B3Al4As6Sb (Imm2)

This crystal was derived from Ga3Al4As6Sb (Imm2; itself made from AlAs by substitution) by replacing Ga by B.

Method
VASP relaxed the cell in HSE06, with PBE PAW potentials (B, Al, As, Sb_GW), a 520 eV cutoff, Gaussian smearing of 0.1 eV, 25% exact exchange screened at 0.2 1/Å, and energies, forces and stresses corrected to twice the k-points along each axis by r2SCAN's change. A copy was also relaxed with r2SCAN (VASP) and the machine-learned potential PET-MAD-S 1.6.

Computing times, on virtual CPUs of a shared Intel Xeon server
Method | k-points | One run
HSE06 (VASP) | 3×3×3 | 6 min on 16 CPUs
r2SCAN (VASP) | 7×7×7 | 3.4 min on 6 CPUs
PET-MAD-S 1.6 | n/a | under 1 s on 1 CPU
One run is the wall time to compute the 14-atom cell from scratch, at fixed geometry with those k-points, plus any analysis of its bands, orbitals and charges, which differs between methods. Semilocal runs correct the energies, forces and stresses of HSE06 (VASP) for a coarse k-mesh, and a single run's time leaves them out.

Spin-orbit coupling is left out of the properties listed below, though the crystal holds Sb. The HSE06 k-mesh is coarse, which can put its gap about 0.1 eV off.

Properties
Property | HSE06 | r2SCAN | PET-MAD-S 1.6
Band gap (eV) | 0.69 | 0.18 | n/a
Formation energy (eV/atom) | −0.150 | −0.140 | −0.146
Volume per atom (Å³) | 19.34 | 19.50 | 19.45
Bulk modulus (GPa) | n/a | n/a | 84

In HSE06 the gap is direct; the valence edge is mainly Sb p and As p. PBEsol in the program VASP disagrees on the formation energy, giving −0.012 eV/atom.

Stability
At 0 K, PET-MAD-S 1.6 finds no imaginary vibration in a supercell of 56 atoms.

Structure
The crystal is orthorhombic (Imm2). Its primitive cell in fractional coordinates:
a, b, c = 3.741, 3.752, 19.476 Å; α, β, γ = 95.53°, 84.49°, 90°
Al 0.4294 0.5706 0.1411
Al 0.8517 0.1483 0.2967
Al 0.1451 0.8549 0.7099
Al 0.5674 0.4326 0.8653
B 0.9984 0.0016 0.0031
B 0.2829 0.7171 0.4342
B 0.7245 0.2755 0.551
As 0.9691 0.5309 0.0619
As 0.3906 0.1094 0.2187
As 0.8122 0.6878 0.3757
As 0.2536 0.2464 0.4927
As 0.1064 0.3936 0.7872
As 0.5279 0.9721 0.9442
Sb 0.6909 0.8091 0.6182